Crystal record: LaRu2Si2N (I4/mmm)

The starting structure is a calculated one, made by putting other elements into a structure from the Materials Project or the Crystallography Open Database and relaxing it with the learned potential PET-OMat.

r2SCAN: meta-GGA DFT (our DFT code), gave the structure
PBEsol: plane-wave DFT (our DFT code), relaxed for itself
PET-OMat-S: machine-learned potential, relaxed for itself
HSE06: hybrid DFT (our DFT code), relaxed for itself

Computing times, on virtual CPUs of a shared AMD EPYC server
Method | k-points | One run
r2SCAN (our DFT code) | 10×10×10 | 34 s on 1 CPU
r2SCAN (VASP) | 10×10×10 | not given
PBEsol (our DFT code) | 10×10×10 | 35 s on 1 CPU
SCAN+rVV10 (VASP) | 10×10×10 | not given
r2SCAN+SOC (our DFT code) | 10×10×10 | 64 s on 1 CPU
HSE06 (our DFT code) | 10×10×10 | 46 s on 8 CPUs
HISS (our DFT code) | 10×10×10 | 41 s on 8 CPUs
PET-OMat-S | n/a | under 1 s on 1 CPU
PBEsol+DMFT (w2dynamics) | 8×8×8 | not given
One run is the wall time to compute the 6-atom cell from scratch, at fixed geometry with those k-points, plus any analysis of its bands, orbitals and charges, which differs between methods. DMFT's k-points and times are for primitive cells, which can have fewer atoms, and one run covers its bands and all the iterations of its loop.

HSE06 tends to make a metal's bands too wide and its moments too large, so a GGA is often nearer to measurement. The density of states is a broadened average over interpolated bands, and can be 20% or more from the value at the Fermi level itself.

data_LaRu2Si2N
_symmetry_space_group_name_H-M 'I4/mmm'
_symmetry_Int_Tables_number 139
_cell_length_a 4.105
_cell_length_b 4.105
_cell_length_c 11.416
_cell_angle_alpha 90
_cell_angle_beta 90
_cell_angle_gamma 90
loop_
_atom_site_label
_atom_site_fract_x
_atom_site_fract_y
_atom_site_fract_z
N1 0 0 0.5
Si1 0 0 0.348
Ru1 0 0.5 0.25
La1 0 0 0

Property | Method and value
Formation energy (eV/atom) | r2SCAN gives −1.032, PBEsol gives −0.953, PET-OMat-S gives −0.936, HSE06 gives −1.062
Bulk modulus (GPa) | PBEsol gives 183, PET-OMat-S gives 166, HSE06 gives 189
Density of states within 0.4 eV of E_F (states/eV per atom) | r2SCAN gives 0.32, PBEsol gives 0.39, HSE06 gives 0.17
Shear modulus (GPa) | PBEsol gives 64, PET-OMat-S gives 55, HSE06 gives 71

At 0 K, PBEsol finds no imaginary vibration at the zone centre, though PET-OMat-S finds it unstable, with imaginary vibration in a supercell of 48 atoms (down to 53i cm⁻¹).